Relaxed structures: Cd3STe2

Films of Cd3STe2 with (11-20) faces were cut to different thicknesses. Each has the bulk's composition, and bare surfaces. Indices refer to the conventional cell of the ordered crystal (P3m1). On the cubic axes of the simpler crystal in which S and Te aren't told apart, (11-20) is of the type {110}. The in-plane lattice was held at the bulk's, and all atoms relaxed.

Cd3STe2 (P3m1), relaxed in HSE06:
{"group": "P3m1", "cell": {"a": 4.479, "c": 11.005}, "sites": [["Cd", "1a", 0, 0, 0.3538], ["Cd", "1b", "1/3", "2/3", 0], ["Cd", "1c", "2/3", "1/3", 0.6455], ["S", "1a", 0, 0, 0.5849], ["Te", "1b", "1/3", "2/3", 0.2564], ["Te", "1c", "2/3", "1/3", 0.9032]]}

Cd3STe2 (P3m1), relaxed in r2SCAN+D3(BJ)-ATM:
{"group": "P3m1", "cell": {"a": 4.455, "c": 10.939}, "sites": [["Cd", "1a", 0, 0, 0.3544], ["Cd", "1b", "1/3", "2/3", 0.0001], ["Cd", "1c", "2/3", "1/3", 0.6443], ["S", "1a", 0, 0, 0.5859], ["Te", "1b", "1/3", "2/3", 0.2566], ["Te", "1c", "2/3", "1/3", 0.9025]]}

The (11-20) surface of Cd3STe2 (P3m1), 4.4 Å film, relaxed in HSE06:
12
Lattice="11.0078 0 0 0 7.7567 0 0 0 15.2159" pbc="T T F"
Te 1.094 1.387 6.138
Te 8.361 4.165 6.105
S 4.757 6.667 6.653
Cd 3.618 1.043 7.25
Cd 10.883 3.666 7.19
Cd 7.131 6.342 7.327
Cd 7.131 2.463 7.889
Cd 3.618 4.921 7.966
Cd 10.883 7.545 8.026
S 4.757 2.789 8.563
Te 8.361 0.287 9.111
Te 1.094 5.265 9.078

The (11-20) surface of Cd3STe2 (P3m1), 4.4 Å film, relaxed in PBEsol:
12
Lattice="10.8838 0 0 0 7.6718 0 0 0 15.2159" pbc="T T F"
Te 1.086 1.379 6.134
Te 8.266 4.117 6.104
S 4.701 6.593 6.621
Cd 10.759 3.627 7.209
Cd 3.58 1.033 7.266
Cd 7.047 6.267 7.339
Cd 7.047 2.431 7.877
Cd 3.58 4.869 7.95
Cd 10.759 7.463 8.007
S 4.701 2.757 8.595
Te 8.266 0.281 9.112
Te 1.086 5.214 9.082

The (11-20) surface of Cd3STe2 (P3m1), 4.4 Å film, relaxed in r2SCAN:
12
Lattice="10.9872 0 0 0 7.7527 0 0 0 15.2159" pbc="T T F"
Te 1.093 1.387 6.129
Te 8.347 4.17 6.096
S 4.75 6.668 6.644
Cd 10.86 3.658 7.203
Cd 3.608 1.042 7.264
Cd 7.118 6.334 7.343
Cd 7.118 2.458 7.873
Cd 3.608 4.918 7.952
Cd 10.86 7.534 8.013
S 4.75 2.792 8.572
Te 8.347 0.293 9.12
Te 1.093 5.263 9.087

The (11-20) surface of Cd3STe2 (P3m1), 4.4 Å film, relaxed in r2SCAN+D3(BJ)-ATM:
12
Lattice="10.9469 0 0 0 7.7133 0 0 0 15.2159" pbc="T T F"
Te 1.087 1.373 6.118
Te 8.317 4.151 6.085
S 4.733 6.632 6.629
Cd 10.82 3.638 7.203
Cd 3.593 1.039 7.264
Cd 7.095 6.307 7.344
Cd 7.095 2.451 7.872
Cd 3.593 4.895 7.952
Cd 10.82 7.494 8.013
S 4.733 2.776 8.587
Te 8.317 0.294 9.131
Te 1.087 5.229 9.098

The (11-20) surface of Cd3STe2 (P3m1), 6.6 Å film, relaxed in HSE06:
18
Lattice="11.0078 0 0 0 7.7567 0 0 0 17.4319" pbc="T T F"
Te 1.076 1.26 6.194
Te 8.127 3.844 6.182
S 4.644 6.59 6.622
Cd 10.817 3.643 6.824
Cd 7.081 6.29 6.893
Cd 3.713 1.108 7.032
Cd 0.25 0.244 8.716
Te 8.384 0.194 8.716
S 4.693 2.753 8.716
Cd 7.295 2.83 8.716
Te 1.063 5.268 8.716
Cd 3.922 5.293 8.716
Cd 3.713 1.108 10.4
Cd 7.081 6.29 10.539
Cd 10.817 3.643 10.608
S 4.644 6.59 10.809
Te 1.076 1.26 11.237
Te 8.127 3.844 11.25

The (11-20) surface of Cd3STe2 (P3m1), 6.6 Å film, relaxed in PBEsol:
18
Lattice="10.8838 0 0 0 7.6718 0 0 0 17.4319" pbc="T T F"
Te 1.062 1.24 6.202
Te 8.029 3.792 6.191
S 4.581 6.507 6.618
Cd 10.686 3.59 6.88
Cd 6.996 6.207 6.953
Cd 3.665 1.087 7.086
Te 8.305 0.213 8.716
Cd 0.265 0.269 8.716
S 4.651 2.743 8.716
Cd 7.225 2.826 8.716
Te 1.062 5.23 8.716
Cd 3.892 5.245 8.716
Cd 3.665 1.087 10.346
Cd 6.996 6.207 10.479
Cd 10.686 3.59 10.552
S 4.581 6.507 10.814
Te 1.062 1.24 11.23
Te 8.029 3.792 11.241

The (11-20) surface of Cd3STe2 (P3m1), 6.6 Å film, relaxed in r2SCAN:
18
Lattice="10.9872 0 0 0 7.7527 0 0 0 17.4319" pbc="T T F"
Te 1.075 1.26 6.185
Te 8.104 3.839 6.173
S 4.631 6.584 6.617
Cd 10.786 3.63 6.847
Cd 7.066 6.279 6.921
Cd 3.703 1.101 7.056
Te 8.379 0.206 8.716
Cd 0.268 0.261 8.716
S 4.69 2.763 8.716
Cd 7.29 2.846 8.716
Te 1.064 5.272 8.716
Cd 3.922 5.291 8.716
Cd 3.703 1.101 10.376
Cd 7.066 6.279 10.511
Cd 10.786 3.63 10.584
S 4.631 6.584 10.815
Te 1.075 1.26 11.247
Te 8.104 3.839 11.259

The (11-20) surface of Cd3STe2 (P3m1), 6.6 Å film, relaxed in r2SCAN+D3(BJ)-ATM:
18
Lattice="10.9469 0 0 0 7.7133 0 0 0 17.4319" pbc="T T F"
Te 1.069 1.247 6.182
Te 8.068 3.811 6.169
S 4.611 6.546 6.614
Cd 10.744 3.613 6.849
Cd 7.042 6.249 6.923
Cd 3.691 1.101 7.056
Te 8.354 0.205 8.716
Cd 0.274 0.267 8.716
S 4.675 2.752 8.716
Cd 7.267 2.837 8.716
Te 1.06 5.244 8.716
Cd 3.909 5.267 8.716
Cd 3.691 1.101 10.375
Cd 7.042 6.249 10.509
Cd 10.744 3.613 10.583
S 4.611 6.546 10.818
Te 1.069 1.247 11.25
Te 8.068 3.811 11.263

The (11-20) surface of Cd3STe2 (P3m1), 8.9 Å film, relaxed in HSE06:
24
Lattice="11.0078 0 0 0 7.7567 0 0 0 19.6478" pbc="T T F"
Te 1.1 1.279 6.099
Te 8.163 3.878 6.062
S 4.628 6.586 6.679
Cd 10.804 3.594 6.905
Cd 7.056 6.227 6.993
Cd 3.64 1.068 7.21
Cd 0.114 0.12 8.449
Cd 7.233 2.741 8.462
Cd 3.907 5.216 8.657
Te 8.297 0.142 8.809
S 4.678 2.708 8.818
Te 1.058 5.223 8.776
Te 8.297 4.02 10.839
S 4.678 6.586 10.83
Te 1.058 1.345 10.872
Cd 3.907 1.337 10.991
Cd 0.114 3.998 11.198
Cd 7.233 6.62 11.186
Cd 3.64 4.946 12.437
Cd 7.056 2.349 12.654
Cd 10.804 7.472 12.743
S 4.628 2.708 12.968
Te 1.1 5.158 13.549
Te 8.163 0 13.585

The (11-20) surface of Cd3STe2 (P3m1), 8.9 Å film, relaxed in PBEsol:
24
Lattice="10.8838 0 0 0 7.6718 0 0 0 19.6478" pbc="T T F"
Te 1.094 1.265 6.116
Te 8.073 3.834 6.079
S 4.562 6.503 6.689
Cd 10.674 3.538 6.973
Cd 6.966 6.137 7.07
Cd 3.59 1.043 7.279
Cd 0.116 0.133 8.452
Cd 7.159 2.724 8.463
Cd 3.871 5.164 8.677
Te 8.209 0.15 8.836
S 4.632 2.689 8.841
Te 1.05 5.178 8.802
Te 1.05 1.342 10.846
Te 8.209 3.986 10.812
S 4.632 6.525 10.807
Cd 3.871 1.329 10.971
Cd 0.116 3.969 11.196
Cd 7.159 6.559 11.185
Cd 3.59 4.879 12.369
Cd 6.966 2.301 12.578
Cd 10.674 7.374 12.675
S 4.562 2.667 12.959
Te 1.094 5.101 13.532
Te 8.073 7.67 13.569

The (11-20) surface of Cd3STe2 (P3m1), 8.9 Å film, relaxed in r2SCAN:
24
Lattice="10.9872 0 0 0 7.7527 0 0 0 19.6478" pbc="T T F"
Te 1.101 1.281 6.09
Te 8.145 3.877 6.051
S 4.615 6.58 6.675
Cd 10.772 3.577 6.934
Cd 7.039 6.209 7.028
Cd 3.624 1.056 7.242
Cd 0.121 0.13 8.444
Cd 7.223 2.751 8.455
Cd 3.908 5.213 8.662
Te 8.285 0.151 8.817
S 4.672 2.712 8.827
Te 1.061 5.226 8.78
Te 8.285 4.028 10.831
S 4.672 6.588 10.82
Te 1.061 1.35 10.868
Cd 3.908 1.337 10.986
Cd 0.121 4.006 11.204
Cd 7.223 6.627 11.193
Cd 3.624 4.932 12.406
Cd 7.039 2.333 12.62
Cd 10.772 7.454 12.714
S 4.615 2.703 12.972
Te 8.145 0.001 13.597
Te 1.101 5.157 13.558

The (11-20) surface of Cd3STe2 (P3m1), 8.9 Å film, relaxed in r2SCAN+D3(BJ)-ATM:
24
Lattice="10.9469 0 0 0 7.7133 0 0 0 19.6478" pbc="T T F"
Te 8.112 3.854 6.05
Te 1.097 1.271 6.088
S 4.596 6.543 6.673
Cd 10.73 3.559 6.946
Cd 7.014 6.179 7.04
Cd 3.609 1.052 7.253
Cd 0.121 0.131 8.442
Cd 7.197 2.74 8.454
Cd 3.895 5.186 8.662
Te 8.257 0.152 8.828
S 4.656 2.699 8.837
Te 1.058 5.199 8.789
Te 8.257 4.009 10.82
S 4.656 6.556 10.811
Te 1.058 1.342 10.859
Cd 3.895 1.33 10.985
Cd 0.121 3.988 11.206
Cd 7.197 6.597 11.194
Cd 3.609 4.909 12.395
Cd 7.014 2.322 12.608
Cd 10.73 7.415 12.701
S 4.596 2.687 12.974
Te 1.097 5.128 13.56
Te 8.112 7.71 13.598

The (11-20) surface of Cd3STe2 (P3m1), 11.1 Å film, relaxed in HSE06:
30
Lattice="11.0078 0 0 0 7.7567 0 0 0 21.8637" pbc="T T F"
Te 1.097 1.235 6.104
Te 8.105 3.813 6.055
Cd 10.771 3.557 6.802
S 4.587 6.563 6.755
Cd 7.022 6.191 6.913
Cd 3.627 1.068 7.224
Cd 0.153 0.115 8.511
Cd 7.227 2.737 8.516
Te 1.048 5.199 8.643
Te 8.32 0.135 8.659
S 4.67 2.71 8.834
Cd 3.899 5.238 8.796
Te 1.1 1.314 10.932
Cd 3.962 1.356 10.932
Cd 0.009 3.938 10.932
Te 8.184 3.941 10.932
S 4.659 6.568 10.932
Cd 7.232 6.6 10.932
S 4.67 2.71 13.03
Cd 3.899 5.238 13.067
Te 8.32 0.135 13.205
Te 1.048 5.199 13.221
Cd 7.227 2.737 13.348
Cd 0.153 0.115 13.353
Cd 3.627 1.068 14.64
Cd 7.022 6.191 14.951
Cd 10.771 3.557 15.062
S 4.587 6.563 15.109
Te 1.097 1.235 15.76
Te 8.105 3.813 15.809

The (11-20) surface of Cd3STe2 (P3m1), 11.1 Å film, relaxed in PBEsol:
30
Lattice="10.8838 0 0 0 7.6718 0 0 0 21.8637" pbc="T T F"
Te 1.087 1.212 6.137
Te 8.008 3.765 6.087
S 4.518 6.48 6.779
Cd 10.637 3.497 6.88
Cd 6.933 6.103 6.999
Cd 3.574 1.045 7.306
Cd 0.163 0.126 8.535
Cd 7.15 2.722 8.534
Te 8.237 0.147 8.688
Te 1.042 5.148 8.67
Cd 3.863 5.184 8.826
S 4.622 2.694 8.866
Te 1.094 1.306 10.932
Cd 3.926 1.341 10.932
Cd 0.004 3.901 10.932
Te 8.088 3.9 10.932
S 4.609 6.502 10.932
Cd 7.158 6.537 10.932
S 4.622 2.694 12.998
Cd 3.863 5.184 13.037
Te 8.237 0.147 13.176
Te 1.042 5.148 13.193
Cd 0.163 0.126 13.329
Cd 7.15 2.722 13.329
Cd 3.574 1.045 14.557
Cd 6.933 6.103 14.864
Cd 10.637 3.497 14.984
S 4.518 6.48 15.085
Te 1.087 1.212 15.727
Te 8.008 3.765 15.777

The (11-20) surface of Cd3STe2 (P3m1), 11.1 Å film, relaxed in r2SCAN:
30
Lattice="10.9872 0 0 0 7.7527 0 0 0 21.8637" pbc="T T F"
Te 8.081 3.81 6.045
Te 1.096 1.231 6.096
Cd 10.735 3.536 6.828
S 4.572 6.556 6.758
Cd 7.004 6.174 6.946
Cd 3.609 1.058 7.256
Cd 0.166 0.121 8.51
Cd 7.216 2.747 8.511
Te 1.048 5.196 8.643
Te 8.312 0.145 8.661
S 4.663 2.717 8.841
Cd 3.897 5.234 8.806
Te 1.107 1.317 10.932
Cd 3.967 1.355 10.932
Cd 0.007 3.94 10.932
Te 8.164 3.945 10.932
S 4.652 6.57 10.932
Cd 7.225 6.609 10.932
S 4.663 2.717 13.023
Cd 3.897 5.234 13.057
Te 8.312 0.145 13.203
Te 1.048 5.196 13.221
Cd 0.166 0.121 13.354
Cd 7.216 2.747 13.352
Cd 3.609 1.058 14.608
Cd 7.004 6.174 14.917
Cd 10.735 3.536 15.036
S 4.572 6.556 15.105
Te 1.096 1.231 15.768
Te 8.081 3.81 15.819

The (11-20) surface of Cd3STe2 (P3m1), 11.1 Å film, relaxed in r2SCAN+D3(BJ)-ATM:
30
Lattice="10.9469 0 0 0 7.7133 0 0 0 21.8637" pbc="T T F"
Te 8.046 3.785 6.048
Te 1.09 1.219 6.099
Cd 10.693 3.518 6.841
S 4.551 6.519 6.765
Cd 6.98 6.144 6.96
Cd 3.594 1.056 7.268
Cd 0.17 0.124 8.518
Cd 7.191 2.737 8.517
Te 8.286 0.147 8.672
Te 1.045 5.168 8.652
Cd 3.883 5.207 8.816
S 4.648 2.705 8.85
Te 1.108 1.31 10.932
Cd 3.957 1.347 10.932
Cd 0.002 3.919 10.932
Te 8.132 3.924 10.932
S 4.635 6.537 10.932
Cd 7.198 6.579 10.932
S 4.648 2.705 13.013
Cd 3.883 5.207 13.048
Te 8.286 0.147 13.192
Te 1.045 5.168 13.211
Cd 0.17 0.124 13.346
Cd 7.191 2.737 13.347
Cd 3.594 1.056 14.596
Cd 6.98 6.144 14.904
Cd 10.693 3.518 15.023
S 4.551 6.519 15.099
Te 1.09 1.219 15.764
Te 8.046 3.785 15.816
